Relaxed structures: Sb2S3

Sheets with different numbers of (010) layers were taken from layered Sb2S3, stacked as in the bulk. Each sheet stands free in vacuum, and its atoms and in-plane lattice relaxed.

Sb2S3 (P21/c), relaxed in HSE06+D3 (VASP):
{"group": "P2_1/c", "cell": {"a": 4.375, "b": 10.081, "c": 13.063, "beta": 109.05}, "sites": [["S", "4e", 0.0667, 0.1144, 0.1006], ["S", "4e", 0.376, 0.6071, 0.8474], ["S", "4e", 0.4036, 0.2142, 0.8776], ["Sb", "4e", 0.1335, 0.676, 0.9863], ["Sb", "4e", 0.4173, 0.6769, 0.264]]}

Sb2S3 (P21/c), relaxed in rVV10 (our DFT code):
{"group": "P2_1/c", "cell": {"a": 4.233, "b": 9.819, "c": 13.433, "beta": 107.84}, "sites": [["S", "4e", 0.0764, 0.1003, 0.1026], ["S", "4e", 0.3628, 0.6017, 0.8462], ["S", "4e", 0.3991, 0.2091, 0.8775], ["Sb", "4e", 0.1069, 0.6793, 0.9872], ["Sb", "4e", 0.3893, 0.6691, 0.2612]]}

A sheet of Sb2S3 (P21/c), 1 layer, relaxed in HSE06+D3 (VASP):
10
Lattice="11.8715 0.0535 0 -0.021 4.6474 0 0 0 15.9394" pbc="T T F"
S 3.835 4.622 6.664
S 10.912 4.654 6.664
Sb 5.589 1.674 7.001
Sb 9.185 1.69 7.001
S 7.393 0.219 7.828
S 1.447 2.516 8.112
Sb 3.239 3.987 8.938
Sb 11.514 4.024 8.938
S 4.986 2.304 9.276
S 9.782 2.325 9.276

A sheet of Sb2S3 (P21/c), 1 layer, relaxed in rVV10 (our DFT code) (doubtful: it relaxed to a cell whose proportions differ from the given one's by over 8%):
10
Lattice="12.2763 0.0553 0 -0.0199 4.4092 0 0 0 15.9394" pbc="T T F"
S 3.946 4.376 6.609
S 11.308 4.41 6.609
Sb 5.806 1.649 6.985
Sb 9.472 1.665 6.985
S 7.646 0.116 7.835
S 1.498 2.292 8.105
Sb 3.324 3.842 8.955
Sb 11.934 3.881 8.955
S 5.179 2.177 9.33
S 10.094 2.199 9.33

A sheet of Sb2S3 (P21/c), 1 layer, relaxed in r2SCAN+D3(BJ) (our DFT code):
10
Lattice="11.9564 0.0539 0 -0.0204 4.52 0 0 0 15.9394" pbc="T T F"
S 3.828 4.504 6.66
S 11.026 4.536 6.66
Sb 5.637 1.646 6.983
Sb 9.243 1.662 6.983
S 7.447 0.164 7.812
S 1.458 2.397 8.127
Sb 3.254 3.895 8.956
Sb 11.605 3.933 8.956
S 5.058 2.249 9.28
S 9.817 2.271 9.28

A sheet of Sb2S3 (P21/c), 2 layers, relaxed in HSE06+D3 (VASP):
20
Lattice="12.198 0.0378 0 -0.0259 4.47 0 0 0 20.8496" pbc="T T F"
S 4.077 4.339 6.426
S 11.017 4.415 6.441
Sb 5.803 1.552 6.969
Sb 9.308 1.589 7.025
S 1.461 2.357 7.623
S 7.573 0.15 8.02
Sb 11.95 3.848 8.614
Sb 3.22 3.785 8.651
S 4.925 2.1 9.16
S 10.213 2.187 9.215
S 1.959 2.32 11.635
S 7.248 2.408 11.69
Sb 0.222 0.66 12.235
Sb 8.953 0.723 12.199
S 4.599 4.358 12.83
S 10.711 2.151 13.227
Sb 2.864 2.919 13.825
Sb 6.37 2.956 13.881
S 1.155 0.093 14.409
S 8.095 0.169 14.423

A sheet of Sb2S3 (P21/c), 2 layers, relaxed in rVV10 (our DFT code):
20
Lattice="12.6645 0.0347 0 -0.0273 4.2795 0 0 0 20.8496" pbc="T T F"
S 4.233 4.225 6.505
S 11.377 4.306 6.457
Sb 6.021 1.639 7.128
Sb 9.596 1.665 7.163
S 1.505 2.276 7.633
S 7.844 0.154 8.227
Sb 12.444 3.843 8.648
Sb 3.287 3.771 8.791
S 5.055 2.07 9.37
S 10.614 2.184 9.382
S 2.023 2.131 11.467
S 7.582 2.244 11.48
Sb 9.35 0.543 12.058
Sb 0.193 0.471 12.201
S 4.793 4.16 12.623
S 11.132 2.039 13.217
Sb 3.041 2.649 13.687
Sb 6.616 2.675 13.722
S 8.404 0.089 14.344
S 1.261 0.008 14.393

A sheet of Sb2S3 (P21/c), 2 layers, relaxed in r2SCAN+D3(BJ) (our DFT code):
20
Lattice="12.3817 0.0375 0 -0.0259 4.3262 0 0 0 20.8496" pbc="T T F"
S 11.16 0.038 6.496
S 4.133 4.293 6.516
Sb 5.889 1.623 7.112
Sb 9.394 1.647 7.154
S 1.47 2.335 7.639
S 7.665 0.199 8.207
Sb 3.216 3.783 8.743
Sb 12.147 3.841 8.654
S 4.947 2.12 9.3
S 10.37 2.214 9.333
S 1.986 2.15 11.516
S 7.409 2.244 11.55
Sb 9.14 0.58 12.106
Sb 0.209 0.523 12.195
S 4.691 4.165 12.643
S 10.886 2.029 13.211
Sb 2.962 2.717 13.695
Sb 6.467 2.741 13.737
S 8.222 0.071 14.334
S 1.195 4.325 14.354

A sheet of Sb2S3 (P21/c), 4 layers, relaxed in HSE06+D3 (VASP):
40
Lattice="12.2885 0.0169 0 -0.0322 4.4189 0 0 0 30.67" pbc="T T F"
S 4.159 4.301 6.294
S 11.078 4.37 6.331
Sb 5.885 1.559 6.888
Sb 9.38 1.586 6.964
S 1.483 2.356 7.434
S 7.644 0.158 7.975
Sb 3.239 3.77 8.5
Sb 12.085 3.82 8.476
S 4.938 2.088 9.054
S 10.347 2.169 9.134
S 1.866 2.371 11.377
S 7.357 2.396 11.442
Sb 0.177 0.693 12.054
Sb 9.035 0.722 12.063
S 4.606 4.33 12.462
S 10.763 2.132 13.152
Sb 2.873 2.925 13.557
Sb 6.299 2.902 13.561
S 1.231 0.185 14.175
S 8.026 0.16 14.241
S 4.231 4.275 16.429
S 11.026 4.251 16.495
Sb 5.957 1.534 17.109
Sb 9.383 1.511 17.113
S 1.493 2.303 17.518
S 7.651 0.106 18.208
Sb 3.222 3.714 18.607
Sb 12.079 3.743 18.616
S 4.899 2.039 19.228
S 10.391 2.065 19.293
S 1.909 2.267 21.536
S 7.319 2.348 21.616
Sb 0.172 0.615 22.194
Sb 9.018 0.666 22.17
S 4.612 4.278 22.695
S 10.773 2.08 23.236
Sb 2.876 2.85 23.706
Sb 6.372 2.876 23.782
S 1.179 0.065 24.339
S 8.097 0.135 24.376

A sheet of Sb2S3 (P21/c), 4 layers, relaxed in rVV10 (our DFT code):
40
Lattice="12.7373 0.0162 0 -0.0333 4.2528 0 0 0 30.67" pbc="T T F"
S 11.465 0.018 6.477
S 4.279 4.189 6.499
Sb 6.072 1.629 7.138
Sb 9.658 1.655 7.205
S 1.515 2.267 7.604
S 7.895 0.141 8.252
Sb 12.542 3.818 8.65
Sb 3.307 3.75 8.78
S 5.078 2.052 9.371
S 10.706 2.158 9.418
S 1.939 2.2 11.432
S 7.656 2.248 11.405
Sb 9.401 0.559 12.088
Sb 0.162 0.518 12.189
S 4.766 4.161 12.467
S 11.152 2.049 13.281
Sb 6.505 2.647 13.567
Sb 3.018 2.677 13.678
S 8.319 0.076 14.333
S 1.306 0.117 14.354
S 4.385 4.193 16.337
S 11.398 4.153 16.316
Sb 9.686 1.592 16.992
Sb 6.199 1.622 17.103
S 1.552 2.221 17.389
S 7.938 0.108 18.203
Sb 12.542 3.751 18.481
Sb 3.302 3.71 18.582
S 10.765 2.069 19.237
S 5.048 2.021 19.265
S 1.998 2.111 21.252
S 7.626 2.217 21.298
Sb 9.397 0.519 21.89
Sb 0.162 0.452 22.02
S 4.809 4.128 22.418
S 11.189 2.002 23.066
Sb 3.045 2.614 23.465
Sb 6.632 2.64 23.532
S 8.425 0.08 24.171
S 1.239 4.251 24.193

A sheet of Sb2S3 (P21/c), 4 layers, relaxed in r2SCAN+D3(BJ) (our DFT code):
40
Lattice="12.4497 0.0184 0 -0.0319 4.2826 0 0 0 30.67" pbc="T T F"
S 11.225 0.026 6.524
S 4.192 4.238 6.509
Sb 5.952 1.606 7.133
Sb 9.458 1.629 7.21
S 1.489 2.313 7.602
S 7.722 0.179 8.253
Sb 3.239 3.749 8.729
Sb 12.254 3.795 8.661
S 4.972 2.091 9.307
S 10.47 2.178 9.38
S 1.878 2.198 11.441
S 7.475 2.236 11.47
Sb 9.176 0.583 12.14
Sb 0.15 0.553 12.179
S 4.655 4.145 12.46
S 10.894 2.02 13.289
Sb 2.937 2.717 13.625
Sb 6.352 2.696 13.579
S 1.269 0.091 14.29
S 8.115 0.059 14.323
S 4.303 4.242 16.347
S 11.148 4.21 16.38
Sb 9.48 1.584 17.045
Sb 6.066 1.605 17.091
S 1.523 2.281 17.381
S 7.763 0.156 18.21
Sb 3.242 3.718 18.53
Sb 12.268 3.747 18.491
S 4.943 2.065 19.2
S 10.54 2.103 19.229
S 1.948 2.123 21.29
S 7.446 2.21 21.363
Sb 9.179 0.552 21.941
Sb 0.164 0.506 22.009
S 4.696 4.122 22.417
S 10.929 1.988 23.068
Sb 2.959 2.672 23.46
Sb 6.466 2.695 23.537
S 1.193 4.275 24.146
S 8.226 0.063 24.161
